Relaxed structures: MgZn6Se5Te2

Biaxial strain was applied to MgZn6Se5Te2 in the (0001) plane. Positive strain is tensile. Indices refer to the conventional cell of the ordered crystal (R3m). The atoms and the rest of the lattice relaxed, so that the only stress is the imposed one.

MgZn6Se5Te2 (R3m), relaxed in PBEsol (VASP):
{"group": "R3m", "cell": {"a": 4.096, "c": 70.835}, "sites": [["Mg", "3a", 0, 0, 0.2907], ["Se", "3a", 0, 0, 0.039], ["Se", "3a", 0, 0, 0.1745], ["Se", "3a", 0, 0, 0.327], ["Se", "3a", 0, 0, 0.4626], ["Se", "3a", 0, 0, 0.7508], ["Te", "3a", 0, 0, 0.6062], ["Te", "3a", 0, 0, 0.8889], ["Zn", "3a", 0, 0, 0.0045], ["Zn", "3a", 0, 0, 0.14], ["Zn", "3a", 0, 0, 0.4281], ["Zn", "3a", 0, 0, 0.5696], ["Zn", "3a", 0, 0, 0.7163], ["Zn", "3a", 0, 0, 0.8519]]}

MgZn6Se5Te2 (R3m), -1.6% biaxial strain in the (0001) plane, relaxed in r2SCAN (VASP):
{"group": "R3m", "cell": {"a": 4.055, "c": 71.793}, "sites": [["Mg", "3a", 0, 0, 0.2908], ["Se", "3a", 0, 0, 0.0386], ["Se", "3a", 0, 0, 0.1743], ["Se", "3a", 0, 0, 0.3266], ["Se", "3a", 0, 0, 0.4624], ["Se", "3a", 0, 0, 0.7505], ["Te", "3a", 0, 0, 0.6063], ["Te", "3a", 0, 0, 0.8888], ["Zn", "3a", 0, 0, 0.0046], ["Zn", "3a", 0, 0, 0.1402], ["Zn", "3a", 0, 0, 0.4282], ["Zn", "3a", 0, 0, 0.57], ["Zn", "3a", 0, 0, 0.7164], ["Zn", "3a", 0, 0, 0.8522]]}

MgZn6Se5Te2 (R3m), -1.6% biaxial strain in the (0001) plane, relaxed in PBEsol (VASP):
{"group": "R3m", "cell": {"a": 4.031, "c": 71.581}, "sites": [["Mg", "3a", 0, 0, 0.2909], ["Se", "3a", 0, 0, 0.0388], ["Se", "3a", 0, 0, 0.1743], ["Se", "3a", 0, 0, 0.3268], ["Se", "3a", 0, 0, 0.4624], ["Se", "3a", 0, 0, 0.7506], ["Te", "3a", 0, 0, 0.606], ["Te", "3a", 0, 0, 0.8886], ["Zn", "3a", 0, 0, 0.0047], ["Zn", "3a", 0, 0, 0.1402], ["Zn", "3a", 0, 0, 0.4283], ["Zn", "3a", 0, 0, 0.5698], ["Zn", "3a", 0, 0, 0.7165], ["Zn", "3a", 0, 0, 0.8521]]}

MgZn6Se5Te2 (R3m), -0.8% biaxial strain in the (0001) plane, relaxed in r2SCAN (VASP):
{"group": "R3m", "cell": {"a": 4.088, "c": 71.441}, "sites": [["Mg", "3a", 0, 0, 0.7093], ["Se", "3a", 0, 0, 0.2494], ["Se", "3a", 0, 0, 0.5375], ["Se", "3a", 0, 0, 0.6733], ["Se", "3a", 0, 0, 0.8256], ["Se", "3a", 0, 0, 0.9612], ["Te", "3a", 0, 0, 0.1111], ["Te", "3a", 0, 0, 0.3935], ["Zn", "3a", 0, 0, 0.1479], ["Zn", "3a", 0, 0, 0.2837], ["Zn", "3a", 0, 0, 0.4301], ["Zn", "3a", 0, 0, 0.5719], ["Zn", "3a", 0, 0, 0.8599], ["Zn", "3a", 0, 0, 0.9955]]}

MgZn6Se5Te2 (R3m), -0.8% biaxial strain in the (0001) plane, relaxed in PBEsol (VASP):
{"group": "R3m", "cell": {"a": 4.063, "c": 71.205}, "sites": [["Mg", "3a", 0, 0, 0.7092], ["Se", "3a", 0, 0, 0.2493], ["Se", "3a", 0, 0, 0.5375], ["Se", "3a", 0, 0, 0.6731], ["Se", "3a", 0, 0, 0.8256], ["Se", "3a", 0, 0, 0.9611], ["Te", "3a", 0, 0, 0.1113], ["Te", "3a", 0, 0, 0.3939], ["Zn", "3a", 0, 0, 0.148], ["Zn", "3a", 0, 0, 0.2836], ["Zn", "3a", 0, 0, 0.4303], ["Zn", "3a", 0, 0, 0.5718], ["Zn", "3a", 0, 0, 0.8599], ["Zn", "3a", 0, 0, 0.9954]]}

MgZn6Se5Te2 (R3m), +0.8% biaxial strain in the (0001) plane, relaxed in r2SCAN (VASP):
{"group": "R3m", "cell": {"a": 4.154, "c": 70.739}, "sites": [["Mg", "3a", 0, 0, 0.7095], ["Se", "3a", 0, 0, 0.2492], ["Se", "3a", 0, 0, 0.5373], ["Se", "3a", 0, 0, 0.6732], ["Se", "3a", 0, 0, 0.8254], ["Se", "3a", 0, 0, 0.9611], ["Te", "3a", 0, 0, 0.1108], ["Te", "3a", 0, 0, 0.3933], ["Zn", "3a", 0, 0, 0.1481], ["Zn", "3a", 0, 0, 0.2839], ["Zn", "3a", 0, 0, 0.4304], ["Zn", "3a", 0, 0, 0.572], ["Zn", "3a", 0, 0, 0.8601], ["Zn", "3a", 0, 0, 0.9957]]}

MgZn6Se5Te2 (R3m), +0.8% biaxial strain in the (0001) plane, relaxed in PBEsol (VASP):
{"group": "R3m", "cell": {"a": 4.129, "c": 70.468}, "sites": [["Mg", "3a", 0, 0, 0.7094], ["Se", "3a", 0, 0, 0.2491], ["Se", "3a", 0, 0, 0.5373], ["Se", "3a", 0, 0, 0.6729], ["Se", "3a", 0, 0, 0.8254], ["Se", "3a", 0, 0, 0.961], ["Te", "3a", 0, 0, 0.111], ["Te", "3a", 0, 0, 0.3936], ["Zn", "3a", 0, 0, 0.1482], ["Zn", "3a", 0, 0, 0.2838], ["Zn", "3a", 0, 0, 0.4305], ["Zn", "3a", 0, 0, 0.572], ["Zn", "3a", 0, 0, 0.8601], ["Zn", "3a", 0, 0, 0.9956]]}

MgZn6Se5Te2 (R3m), +1.6% biaxial strain in the (0001) plane, relaxed in r2SCAN (VASP):
{"group": "R3m", "cell": {"a": 4.187, "c": 70.387}, "sites": [["Mg", "3a", 0, 0, 0.7096], ["Se", "3a", 0, 0, 0.2491], ["Se", "3a", 0, 0, 0.5372], ["Se", "3a", 0, 0, 0.6731], ["Se", "3a", 0, 0, 0.8253], ["Se", "3a", 0, 0, 0.961], ["Te", "3a", 0, 0, 0.1107], ["Te", "3a", 0, 0, 0.3932], ["Zn", "3a", 0, 0, 0.1482], ["Zn", "3a", 0, 0, 0.284], ["Zn", "3a", 0, 0, 0.4305], ["Zn", "3a", 0, 0, 0.5721], ["Zn", "3a", 0, 0, 0.8602], ["Zn", "3a", 0, 0, 0.9958]]}

MgZn6Se5Te2 (R3m), +1.6% biaxial strain in the (0001) plane, relaxed in PBEsol (VASP):
{"group": "R3m", "cell": {"a": 4.162, "c": 70.104}, "sites": [["Mg", "3a", 0, 0, 0.2905], ["Se", "3a", 0, 0, 0.0391], ["Se", "3a", 0, 0, 0.1747], ["Se", "3a", 0, 0, 0.3271], ["Se", "3a", 0, 0, 0.4628], ["Se", "3a", 0, 0, 0.751], ["Te", "3a", 0, 0, 0.6065], ["Te", "3a", 0, 0, 0.8891], ["Zn", "3a", 0, 0, 0.0043], ["Zn", "3a", 0, 0, 0.1398], ["Zn", "3a", 0, 0, 0.4279], ["Zn", "3a", 0, 0, 0.5694], ["Zn", "3a", 0, 0, 0.7161], ["Zn", "3a", 0, 0, 0.8517]]}

MgZn6Se5Te2 (R3m), +1.6% biaxial strain in the (0001) plane, other dimensions held, relaxed in r2SCAN (VASP):
{"group": "R3m", "cell": {"a": 4.187, "c": 71.096}, "sites": [["Mg", "3a", 0, 0, 0.7096], ["Se", "3a", 0, 0, 0.2492], ["Se", "3a", 0, 0, 0.5373], ["Se", "3a", 0, 0, 0.6732], ["Se", "3a", 0, 0, 0.8254], ["Se", "3a", 0, 0, 0.9611], ["Te", "3a", 0, 0, 0.1108], ["Te", "3a", 0, 0, 0.3932], ["Zn", "3a", 0, 0, 0.1481], ["Zn", "3a", 0, 0, 0.2839], ["Zn", "3a", 0, 0, 0.4303], ["Zn", "3a", 0, 0, 0.572], ["Zn", "3a", 0, 0, 0.8601], ["Zn", "3a", 0, 0, 0.9957]]}

MgZn6Se5Te2 (R3m), +1.6% biaxial strain in the (0001) plane, other dimensions held, relaxed in PBEsol (VASP):
{"group": "R3m", "cell": {"a": 4.162, "c": 70.834}, "sites": [["Mg", "3a", 0, 0, 0.2905], ["Se", "3a", 0, 0, 0.039], ["Se", "3a", 0, 0, 0.1746], ["Se", "3a", 0, 0, 0.327], ["Se", "3a", 0, 0, 0.4627], ["Se", "3a", 0, 0, 0.7509], ["Te", "3a", 0, 0, 0.6064], ["Te", "3a", 0, 0, 0.8891], ["Zn", "3a", 0, 0, 0.0044], ["Zn", "3a", 0, 0, 0.1399], ["Zn", "3a", 0, 0, 0.4281], ["Zn", "3a", 0, 0, 0.5694], ["Zn", "3a", 0, 0, 0.7162], ["Zn", "3a", 0, 0, 0.8518]]}
